Relaxed structures: Al2PSb

One point defect at a time was put into Al2PSb: P vacancy; Sb-on-P antisite. The perfect cell has 32 atoms. Its lattice was held, and the atoms relaxed.

A neutral Sb-on-P antisite in Al2PSb (P-4m2), 32-atom cell, relaxed in PBE (Quantum ESPRESSO):
{"group": "I-42m", "cell": {"a": 11.702, "c": 11.744}, "sites": [["Al", "8i", 0.1226, 0.1226, 0.3884], ["Al", "8i", 0.137, 0.137, 0.8803], ["Al", "16j", 0.124, 0.3757, 0.6095], ["P", "2b", 0, 0, 0.5], ["P", "4c", 0, 0.5, 0], ["P", "8i", 0.2453, 0.2453, 0.5005], ["Sb", "2a", 0, 0, 0], ["Sb", "16j", 0.0008, 0.2529, 0.2518]]}
